Crystal record: Hf4Nb5Fe4Sn (I4/mcm)

The starting structure is that of Nb9Co4Ge (I4/mcm), with Co replaced by Fe, Ge replaced by Sn, and the Nb on one of its sites replaced by Hf.

VASP relaxed the atoms and the lattice in PBE, with PBE PAW potentials (Fe_pv, Nb_pv, Sn_d, Hf_pv), a 520 eV cutoff, Gaussian smearing of 0.1 eV and 5×5×5 k-points along the computed cell's own vectors. The spins are collinear and spin–orbit coupling is left out, so no moment has an orbital part. An atom's moment is the part within a sphere round it, so the atoms' moments needn't add up to the cell's. In a test, such moments on V to Ni lay typically 0.2 to 0.4 μB from measured ordered moments. In a test, a search of spin orders like the one below ended with antiparallel spins for three in four known antiferromagnets, and with parallel ones for seven in eight ferromagnets.

Computing times, on virtual CPUs of a shared Intel Xeon server
Method | k-points | Work | Runs | Total CPU time
PBE (VASP) | 5×5×5 | 1 cell of 28 atoms, relaxed | 7 | 40 h
A total includes any relaxation, mostly from another method's geometry, and further runs for band edges, spin states, other properties or references, whose cells and meshes can differ.

The PBE formation energy is against the pure elements, each relaxed by the same method, and has no fitted corrections. In a test on known compounds, such values lay typically 0.05 eV per atom from measured enthalpies, and over 0.18 in one case of ten. It doesn't show whether the crystal is stable against other compounds.

The crystal is tetragonal (I4/mcm). Its 28-atom cell in extended XYZ format, in Å:
28
Lattice="0 0 -5.2266 6.8217 -6.8217 -2.6133 -6.8217 -6.8217 2.6133" pbc="T T T"
Fe -1.796 -8.617 -2.613
Fe 1.796 -8.617 -5.227
Fe 3.411 -3.411 -3.92
Fe -1.796 -5.026 0
Fe 1.796 -5.026 -2.613
Fe 3.411 -3.411 -1.307
Fe -3.411 -3.411 1.307
Fe -3.411 -3.411 -1.307
Nb -2.69 -5.885 -2.613
Nb -0.936 -9.512 0
Nb -0.936 -4.131 -2.613
Nb 2.69 -7.758 -2.613
Nb 2.69 -5.885 -5.227
Nb 0.936 -4.131 -5.227
Nb 0 -6.822 -3.92
Nb 0.936 -9.512 -2.613
Nb 0 -6.822 -1.307
Nb -2.69 -7.758 0
Sn 0 0 -3.92
Sn 0 0 -1.307
Hf -4.403 -5.578 0
Hf 4.403 -5.578 -2.613
Hf 1.243 -11.225 -5.227
Hf -1.243 -2.418 0
Hf -4.403 -8.065 -2.613
Hf -1.243 -11.225 -2.613
Hf 4.403 -8.065 -5.227
Hf 1.243 -2.418 -2.613

Spin moments in μB, in the same order of atoms:
PBE: −1.17 1.17 −1.30 1.17 −1.17 −1.30 1.30 1.30 −0.10 0.10 −0.10 −0.10 0.10 0.10 0.00 −0.10 0.00 0.10 0.00 0.00 −0.12 0.12 −0.12 −0.12 0.12 0.12 −0.12 0.12

Net spin moment of the 28-atom cell: PBE gives 0.01 μB
Formation energy: PBE gives −0.103 eV/atom
Volume: PBE gives 17.37 Å³ per atom

In PBE the state given has antiparallel spins that cancel, and no gap or one of under 0.1 eV. Its spins started with sizes of 3 μB on Fe. The crystal was first relaxed from a start with parallel spins, and two other patterns of signs were then tried at that geometry. The lower lay 6 meV per atom of Fe below the first state, so it was relaxed in its turn and is the one given. The first had parallel spins, with a net moment of 6.99 μB for this cell. So small a difference leaves the true order open. The relaxation kept the symmetry of the atoms and their starting spins. Any distortions of under 0.02 Å were then averaged out.